Relaxed structures: Pd3Si2

Biaxial strain was applied to Pd3Si2 in the (0001) plane. Positive strain is tensile. The atoms and the rest of the lattice relaxed, so that the only stress is the imposed one.

Pd3Si2 (R-3m), relaxed in TM (VASP):
{"group": "R-3m", "cell": {"a": 2.851, "c": 29.873}, "sites": [["Pd", "3a", 0, 0, 0], ["Pd", "6c", 0, 0, 0.2061], ["Si", "6c", 0, 0, 0.3996]]}

Pd3Si2 (R-3m), -2.4% biaxial strain in the (0001) plane, relaxed in r2SCAN (our DFT code):
{"group": "R-3m", "cell": {"a": 2.819, "c": 30.203}, "sites": [["Pd", "3a", 0, 0, 0], ["Pd", "6c", 0, 0, 0.2065], ["Si", "6c", 0, 0, 0.3995]]}

Pd3Si2 (R-3m), -2.4% biaxial strain in the (0001) plane, relaxed in PBEsol (our DFT code):
{"group": "R-3m", "cell": {"a": 2.797, "c": 30.125}, "sites": [["Pd", "3a", 0, 0, 0], ["Pd", "6c", 0, 0, 0.2061], ["Si", "6c", 0, 0, 0.3996]]}

Pd3Si2 (R-3m), -2.4% biaxial strain in the (0001) plane, relaxed in TM (VASP):
{"group": "R-3m", "cell": {"a": 2.783, "c": 30.361}, "sites": [["Pd", "3a", 0, 0, 0], ["Pd", "6c", 0, 0, 0.2059], ["Si", "6c", 0, 0, 0.3995]]}

Pd3Si2 (R-3m), -2.4% biaxial strain in the (0001) plane, relaxed in HSE06 (our DFT code):
{"group": "R-3m", "cell": {"a": 2.833, "c": 29.938}, "sites": [["Pd", "3a", 0, 0, 0], ["Pd", "6c", 0, 0, 0.207], ["Si", "6c", 0, 0, 0.3997]]}

Pd3Si2 (R-3m), -1.2% biaxial strain in the (0001) plane, relaxed in r2SCAN (our DFT code):
{"group": "R-3m", "cell": {"a": 2.854, "c": 29.953}, "sites": [["Pd", "3a", 0, 0, 0], ["Pd", "6c", 0, 0, 0.2066], ["Si", "6c", 0, 0, 0.3996]]}

Pd3Si2 (R-3m), -1.2% biaxial strain in the (0001) plane, relaxed in PBEsol (our DFT code):
{"group": "R-3m", "cell": {"a": 2.831, "c": 29.876}, "sites": [["Pd", "3a", 0, 0, 0], ["Pd", "6c", 0, 0, 0.2062], ["Si", "6c", 0, 0, 0.3997]]}

Pd3Si2 (R-3m), -1.2% biaxial strain in the (0001) plane, relaxed in TM (VASP):
{"group": "R-3m", "cell": {"a": 2.817, "c": 30.115}, "sites": [["Pd", "3a", 0, 0, 0], ["Pd", "6c", 0, 0, 0.206], ["Si", "6c", 0, 0, 0.3996]]}

Pd3Si2 (R-3m), -1.2% biaxial strain in the (0001) plane, relaxed in HSE06 (our DFT code):
{"group": "R-3m", "cell": {"a": 2.868, "c": 29.701}, "sites": [["Pd", "3a", 0, 0, 0], ["Pd", "6c", 0, 0, 0.2072], ["Si", "6c", 0, 0, 0.3999]]}

Pd3Si2 (R-3m), +1.2% biaxial strain in the (0001) plane, relaxed in r2SCAN (our DFT code):
{"group": "R-3m", "cell": {"a": 2.923, "c": 29.428}, "sites": [["Pd", "3a", 0, 0, 0], ["Pd", "6c", 0, 0, 0.2069], ["Si", "6c", 0, 0, 0.3999]]}

Pd3Si2 (R-3m), +1.2% biaxial strain in the (0001) plane, relaxed in PBEsol (our DFT code):
{"group": "R-3m", "cell": {"a": 2.9, "c": 29.366}, "sites": [["Pd", "3a", 0, 0, 0], ["Pd", "6c", 0, 0, 0.2064], ["Si", "6c", 0, 0, 0.3999]]}

Pd3Si2 (R-3m), +1.2% biaxial strain in the (0001) plane, relaxed in TM (VASP):
{"group": "R-3m", "cell": {"a": 2.885, "c": 29.62}, "sites": [["Pd", "3a", 0, 0, 0], ["Pd", "6c", 0, 0, 0.2062], ["Si", "6c", 0, 0, 0.3997]]}

Pd3Si2 (R-3m), +1.2% biaxial strain in the (0001) plane, relaxed in HSE06 (our DFT code):
{"group": "R-3m", "cell": {"a": 2.937, "c": 29.229}, "sites": [["Pd", "3a", 0, 0, 0], ["Pd", "6c", 0, 0, 0.2075], ["Si", "6c", 0, 0, 0.4002]]}

Pd3Si2 (R-3m), +2.4% biaxial strain in the (0001) plane, relaxed in r2SCAN (our DFT code):
{"group": "R-3m", "cell": {"a": 2.958, "c": 29.137}, "sites": [["Pd", "3a", 0, 0, 0], ["Pd", "6c", 0, 0, 0.207], ["Si", "6c", 0, 0, 0.4]]}

Pd3Si2 (R-3m), +2.4% biaxial strain in the (0001) plane, relaxed in PBEsol (our DFT code):
{"group": "R-3m", "cell": {"a": 2.934, "c": 29.088}, "sites": [["Pd", "3a", 0, 0, 0], ["Pd", "6c", 0, 0, 0.2066], ["Si", "6c", 0, 0, 0.4]]}

Pd3Si2 (R-3m), +2.4% biaxial strain in the (0001) plane, relaxed in TM (VASP):
{"group": "R-3m", "cell": {"a": 2.919, "c": 29.358}, "sites": [["Pd", "3a", 0, 0, 0], ["Pd", "6c", 0, 0, 0.2064], ["Si", "6c", 0, 0, 0.3998]]}

Pd3Si2 (R-3m), +2.4% biaxial strain in the (0001) plane, relaxed in HSE06 (our DFT code):
{"group": "R-3m", "cell": {"a": 2.972, "c": 28.987}, "sites": [["Pd", "3a", 0, 0, 0], ["Pd", "6c", 0, 0, 0.2076], ["Si", "6c", 0, 0, 0.4003]]}

Pd3Si2 (R-3m), +2.4% biaxial strain in the (0001) plane, other dimensions held, relaxed in r2SCAN (our DFT code):
{"group": "R-3m", "cell": {"a": 2.958, "c": 29.697}, "sites": [["Pd", "3a", 0, 0, 0], ["Pd", "6c", 0, 0, 0.2075], ["Si", "6c", 0, 0, 0.3999]]}

Pd3Si2 (R-3m), +2.4% biaxial strain in the (0001) plane, other dimensions held, relaxed in PBEsol (our DFT code):
{"group": "R-3m", "cell": {"a": 2.934, "c": 29.626}, "sites": [["Pd", "3a", 0, 0, 0], ["Pd", "6c", 0, 0, 0.2069], ["Si", "6c", 0, 0, 0.3999]]}

Pd3Si2 (R-3m), +2.4% biaxial strain in the (0001) plane, other dimensions held, relaxed in TM (VASP):
{"group": "R-3m", "cell": {"a": 2.919, "c": 29.871}, "sites": [["Pd", "3a", 0, 0, 0], ["Pd", "6c", 0, 0, 0.2067], ["Si", "6c", 0, 0, 0.3997]]}

Pd3Si2 (R-3m), +2.4% biaxial strain in the (0001) plane, other dimensions held, relaxed in HSE06 (our DFT code):
{"group": "R-3m", "cell": {"a": 2.972, "c": 29.466}, "sites": [["Pd", "3a", 0, 0, 0], ["Pd", "6c", 0, 0, 0.2081], ["Si", "6c", 0, 0, 0.4001]]}
